Relaxed structures: Zr3Rh2PdAl3

In Zr3Rh2PdAl3, every Rh atom was replaced by Ag or Ir. Each began in the structure of Zr3Rh2PdAl3, and the atoms and the lattice relaxed within its symmetry.

Zr3Rh2PdAl3 (P-62m), relaxed in BLYP (VASP):
{"group": "P-62m", "cell": {"a": 7.292, "c": 3.559}, "sites": [["Al", "3g", 0, 0.7393, 0.5], ["Pd", "1a", 0, 0, 0], ["Rh", "2d", "1/3", "2/3", 0.5], ["Zr", "3f", 0, 0.408, 0]]}

Zr3Rh2PdAl3 (P-62m), relaxed in OFR2 (VASP):
{"group": "P-62m", "cell": {"a": 7.179, "c": 3.439}, "sites": [["Al", "3g", 0, 0.7386, 0.5], ["Pd", "1a", 0, 0, 0], ["Rh", "2d", "1/3", "2/3", 0.5], ["Zr", "3f", 0, 0.4066, 0]]}

Zr3Rh2PdAl3 (P-62m), relaxed in HSEsol (our DFT code):
{"group": "P-62m", "cell": {"a": 7.208, "c": 3.371}, "sites": [["Al", "3g", 0, 0.7387, 0.5], ["Pd", "1a", 0, 0, 0], ["Rh", "2d", "1/3", "2/3", 0.5], ["Zr", "3f", 0, 0.4086, 0]]}

Zr3Ag2PdAl3 (P-62m), relaxed in BLYP (VASP):
{"group": "P-62m", "cell": {"a": 6.908, "c": 4.212}, "sites": [["Ag", "2d", "1/3", "2/3", 0.5], ["Al", "3g", 0, 0.7574, 0.5], ["Pd", "1a", 0, 0, 0], ["Zr", "3f", 0, 0.4091, 0]]}

Zr3Ag2PdAl3 (P-62m), relaxed in r2SCAN (our DFT code):
{"group": "P-62m", "cell": {"a": 6.769, "c": 4.156}, "sites": [["Ag", "2d", "1/3", "2/3", 0.5], ["Al", "3g", 0, 0.7594, 0.5], ["Pd", "1a", 0, 0, 0], ["Zr", "3f", 0, 0.4123, 0]]}

Zr3Ag2PdAl3 (P-62m), relaxed in OFR2 (VASP):
{"group": "P-62m", "cell": {"a": 6.734, "c": 4.125}, "sites": [["Ag", "2d", "1/3", "2/3", 0.5], ["Al", "3g", 0, 0.7585, 0.5], ["Pd", "1a", 0, 0, 0], ["Zr", "3f", 0, 0.4124, 0]]}

Zr3Ag2PdAl3 (P-62m), relaxed in HSE06 (our DFT code):
{"group": "P-62m", "cell": {"a": 6.759, "c": 4.164}, "sites": [["Ag", "2d", "1/3", "2/3", 0.5], ["Al", "3g", 0, 0.7589, 0.5], ["Pd", "1a", 0, 0, 0], ["Zr", "3f", 0, 0.4121, 0]]}

Zr3Ag2PdAl3 (P-62m), relaxed in HSEsol (our DFT code):
{"group": "P-62m", "cell": {"a": 6.713, "c": 4.126}, "sites": [["Ag", "2d", "1/3", "2/3", 0.5], ["Al", "3g", 0, 0.7584, 0.5], ["Pd", "1a", 0, 0, 0], ["Zr", "3f", 0, 0.4124, 0]]}

Zr3Ir2PdAl3 (P-62m), relaxed in BLYP (VASP):
{"group": "P-62m", "cell": {"a": 7.297, "c": 3.575}, "sites": [["Al", "3g", 0, 0.7392, 0.5], ["Ir", "2d", "1/3", "2/3", 0.5], ["Pd", "1a", 0, 0, 0], ["Zr", "3f", 0, 0.4074, 0]]}

Zr3Ir2PdAl3 (P-62m), relaxed in r2SCAN (our DFT code):
{"group": "P-62m", "cell": {"a": 7.221, "c": 3.468}, "sites": [["Al", "3g", 0, 0.7395, 0.5], ["Ir", "2d", "1/3", "2/3", 0.5], ["Pd", "1a", 0, 0, 0], ["Zr", "3f", 0, 0.4075, 0]]}

Zr3Ir2PdAl3 (P-62m), relaxed in OFR2 (VASP):
{"group": "P-62m", "cell": {"a": 7.186, "c": 3.454}, "sites": [["Al", "3g", 0, 0.7384, 0.5], ["Ir", "2d", "1/3", "2/3", 0.5], ["Pd", "1a", 0, 0, 0], ["Zr", "3f", 0, 0.4061, 0]]}

Zr3Ir2PdAl3 (P-62m), relaxed in HSE06 (our DFT code):
{"group": "P-62m", "cell": {"a": 7.267, "c": 3.4}, "sites": [["Al", "3g", 0, 0.7371, 0.5], ["Ir", "2d", "1/3", "2/3", 0.5], ["Pd", "1a", 0, 0, 0], ["Zr", "3f", 0, 0.4067, 0]]}

Zr3Ir2PdAl3 (P-62m), relaxed in HSEsol (our DFT code):
{"group": "P-62m", "cell": {"a": 7.225, "c": 3.375}, "sites": [["Al", "3g", 0, 0.7372, 0.5], ["Ir", "2d", "1/3", "2/3", 0.5], ["Pd", "1a", 0, 0, 0], ["Zr", "3f", 0, 0.4064, 0]]}

Zr3Ir2PdAl3 (P-62m), relaxed in LDA (SIESTA):
{"group": "P-62m", "cell": {"a": 7.137, "c": 3.417}, "sites": [["Al", "3g", 0, 0.7378, 0.5], ["Ir", "2d", "1/3", "2/3", 0.5], ["Pd", "1a", 0, 0, 0], ["Zr", "3f", 0, 0.4056, 0]]}

Zr3Ag2PdAl3 (P-62m), held on the lattice of Zr3Rh2PdAl3, relaxed in PBEsol (our DFT code):
{"group": "P-62m", "cell": {"a": 7.169, "c": 3.433}, "sites": [["Ag", "2d", "1/3", "2/3", 0.5], ["Al", "3g", 0, 0.741, 0.5], ["Pd", "1a", 0, 0, 0], ["Zr", "3f", 0, 0.3919, 0]]}

Zr3Ag2PdAl3 (P-62m), held on the lattice of Zr3Rh2PdAl3, relaxed in BLYP (VASP):
{"group": "P-62m", "cell": {"a": 7.292, "c": 3.559}, "sites": [["Ag", "2d", "1/3", "2/3", 0.5], ["Al", "3g", 0, 0.7435, 0.5], ["Pd", "1a", 0, 0, 0], ["Zr", "3f", 0, 0.3912, 0]]}

Zr3Ag2PdAl3 (P-62m), held on the lattice of Zr3Rh2PdAl3, relaxed in r2SCAN (our DFT code):
{"group": "P-62m", "cell": {"a": 7.211, "c": 3.459}, "sites": [["Ag", "2d", "1/3", "2/3", 0.5], ["Al", "3g", 0, 0.743, 0.5], ["Pd", "1a", 0, 0, 0], ["Zr", "3f", 0, 0.3926, 0]]}

Zr3Ag2PdAl3 (P-62m), held on the lattice of Zr3Rh2PdAl3, relaxed in OFR2 (VASP):
{"group": "P-62m", "cell": {"a": 7.18, "c": 3.439}, "sites": [["Ag", "2d", "1/3", "2/3", 0.5], ["Al", "3g", 0, 0.7411, 0.5], ["Pd", "1a", 0, 0, 0], ["Zr", "3f", 0, 0.3916, 0]]}

Zr3Ag2PdAl3 (P-62m), held on the lattice of Zr3Rh2PdAl3, relaxed in HSE06 (our DFT code):
{"group": "P-62m", "cell": {"a": 7.257, "c": 3.392}, "sites": [["Ag", "2d", "1/3", "2/3", 0.5], ["Al", "3g", 0, 0.7406, 0.5], ["Pd", "1a", 0, 0, 0], ["Zr", "3f", 0, 0.3904, 0]]}

Zr3Ag2PdAl3 (P-62m), held on the lattice of Zr3Rh2PdAl3, relaxed in HSEsol (our DFT code):
{"group": "P-62m", "cell": {"a": 7.209, "c": 3.371}, "sites": [["Ag", "2d", "1/3", "2/3", 0.5], ["Al", "3g", 0, 0.7405, 0.5], ["Pd", "1a", 0, 0, 0], ["Zr", "3f", 0, 0.3909, 0]]}
